Relaxed structures: Sr2Bi2O5

In Sr2Bi2O5, one Bi atom in 8 (site 1 of 2) was replaced by Mg or Zr. All runs used one cell of 36 atoms, in which the atoms and the lattice relaxed.

Sr2Bi2O5 (P21/m), relaxed in r2SCAN:
{"group": "P2_1/m", "cell": {"a": 7.43, "b": 6.188, "c": 7.664, "beta": 104.53}, "sites": [["Bi", "2e", 0.3672, 0.25, 0.4747], ["Bi", "2e", 0.3831, 0.25, 0.9638], ["O", "2e", 0.4845, 0.25, 0.2485], ["O", "4f", 0.1722, 0.0106, 0.4093], ["O", "4f", 0.1866, 0.0107, 0.9278], ["Sr", "2e", 0.1059, 0.75, 0.1496], ["Sr", "2e", 0.1325, 0.75, 0.6579]]}

Mg substituting for Bi (site 1 of 2) in Sr2Bi2O5 (P21/m), 1 in 8, spin-polarized, relaxed in r2SCAN:
36
Lattice="5.4418 0 7.4338 -7.3482 6.1619 -0.0124 -7.3482 -6.1619 -0.0124" pbc="T T T"
Bi -10.269 -1.54 0.174
O -8.888 -3.028 0.517
O -8.888 -0.053 0.517
O -1.631 -0.101 0.546
O -8.979 3.182 0.533
Sr -6.885 -1.54 1.147
Sr -6.852 4.621 1.128
O -4.268 -4.633 1.926
O -4.268 1.552 1.926
Sr -9.012 1.559 2.546
Sr -1.663 1.522 2.559
O 0.45 0.067 3.02
O -6.898 3.014 3.007
O -6.899 -3.146 3.059
O -6.899 0.065 3.059
Bi -5.596 -4.63 3.58
Bi -5.596 1.549 3.58
Bi -3.657 -1.54 3.823
Bi -3.709 4.621 3.783
O -2.383 -3.023 4.417
O -9.784 -0.066 4.425
O -2.383 -0.058 4.417
O -2.436 3.147 4.437
Sr -7.638 -1.54 4.901
Sr -0.258 -1.54 4.908
O -5.093 4.621 5.345
O -4.98 -1.54 5.486
Sr -2.371 -4.608 6.337
Sr -2.371 1.527 6.337
O -7.68 0.096 6.915
O -0.332 2.985 6.928
O -0.36 -3.107 6.956
O -0.36 0.026 6.956
Mg 2.953 -1.54 7.103
Bi -6.303 1.605 7.242
Bi 1.045 1.476 7.254

Mg substituting for Bi (site 1 of 2) in Sr2Bi2O5 (P21/m), 1 in 8, spin-polarized, relaxed in PBEsol:
36
Lattice="5.3255 0 7.3473 -7.2218 6.1518 0.0102 -7.2218 -6.1518 0.0102" pbc="T T T"
Bi -10.132 -1.538 0.213
O -8.735 -3.023 0.541
O -8.735 -0.053 0.541
O -1.671 -0.007 0.496
O -8.893 3.083 0.507
Sr -6.819 4.614 1.115
Sr -6.765 -1.538 1.16
O -4.149 -4.651 1.959
O -4.149 1.575 1.959
Sr -1.632 1.514 2.522
Sr -8.854 1.562 2.533
O 0.425 0.046 2.983
O -6.796 3.03 2.993
O -6.761 -3.134 3.06
O -6.761 0.058 3.06
Bi -5.491 -4.647 3.596
Bi -5.491 1.571 3.596
Bi -3.669 4.614 3.738
Bi -3.644 -1.538 3.77
O -2.373 -3.029 4.373
O -9.618 -0.055 4.402
O -2.373 -0.047 4.373
O -2.396 3.131 4.392
Sr -7.522 -1.538 4.88
Sr -0.289 -1.538 4.86
O -5.055 4.614 5.295
O -4.968 -1.538 5.436
Sr -2.35 -4.607 6.29
Sr -2.35 1.531 6.29
O -0.341 -3.085 6.899
O -0.341 0.009 6.899
O -7.546 0.086 6.886
O -0.324 2.99 6.876
Mg 2.859 -1.538 7.053
Bi 1.066 1.465 7.203
Bi -6.156 1.611 7.213

Zr substituting for Bi (site 1 of 2) in Sr2Bi2O5 (P21/m), 1 in 8, spin-polarized, relaxed in r2SCAN:
36
Lattice="5.3223 0 7.3989 -7.3048 6.1539 0.0747 -7.3048 -6.1539 0.0747" pbc="T T T"
Bi -9.961 -1.538 0.333
O -1.976 -0.086 0.482
O -8.549 -3.016 0.575
O -8.549 -0.06 0.575
O -9.281 3.163 0.557
Sr -7.115 4.615 1.158
Sr -6.626 -1.538 1.317
O -4.267 1.815 2
O -11.571 1.262 2.074
Sr -1.679 1.546 2.549
Sr -8.984 1.531 2.624
O 0.323 0.034 3.023
O -6.982 3.043 3.097
O -6.829 -3.138 3.195
O -6.829 0.061 3.195
Bi -5.604 -4.705 3.701
Bi -5.604 1.628 3.701
Bi -3.718 4.615 3.67
Bi -3.708 -1.538 3.935
O -2.432 3.169 4.333
O -9.737 -0.092 4.408
O -2.409 -3.021 4.508
O -2.409 -0.056 4.508
Sr -0.328 -1.538 4.866
Sr -7.67 -1.538 5.008
O -5.006 4.615 5.364
O -4.989 -1.538 5.626
Sr -2.698 -4.751 6.284
Sr -2.698 1.674 6.284
O -0.732 2.897 6.99
O -8.037 0.18 7.065
O 0.334 -2.836 7.237
O 0.334 -0.241 7.237
Zr 2.145 -1.538 7.254
Bi -6.309 1.321 7.343
Bi 0.996 1.756 7.268

Zr substituting for Bi (site 1 of 2) in Sr2Bi2O5 (P21/m), 1 in 8, spin-polarized, relaxed in PBEsol:
36
Lattice="5.2816 0 7.3556 -7.251 6.1135 0.0757 -7.251 -6.1135 0.0757" pbc="T T T"
Bi -9.902 -1.528 0.355
O -1.964 -0.074 0.47
O -9.215 3.131 0.546
O -8.483 -3.013 0.584
O -8.483 -0.044 0.584
Sr -7.075 4.585 1.146
Sr -6.587 -1.528 1.313
O -4.199 1.848 2.002
O -11.45 1.208 2.078
Sr -1.657 1.539 2.541
Sr -8.908 1.518 2.616
O 0.311 0.021 3.004
O -6.94 3.036 3.08
O -6.769 -3.11 3.18
O -6.769 0.053 3.18
Bi -3.69 4.585 3.626
Bi -5.548 -4.686 3.691
Bi -5.548 1.629 3.691
Bi -3.709 -1.528 3.903
O -2.403 3.137 4.311
O -9.654 -0.08 4.386
O -2.398 -3.015 4.476
O -2.398 -0.042 4.476
Sr -0.345 -1.528 4.83
Sr -7.617 -1.528 4.984
O -4.999 4.585 5.324
O -4.998 -1.528 5.598
Sr -2.671 -4.722 6.249
Sr -2.671 1.665 6.249
O -0.726 2.893 6.941
O -7.977 0.164 7.017
O 0.315 -2.811 7.197
Zr 2.116 -1.528 7.205
O 0.315 -0.245 7.197
Bi 1.005 1.748 7.227
Bi -6.246 1.309 7.303
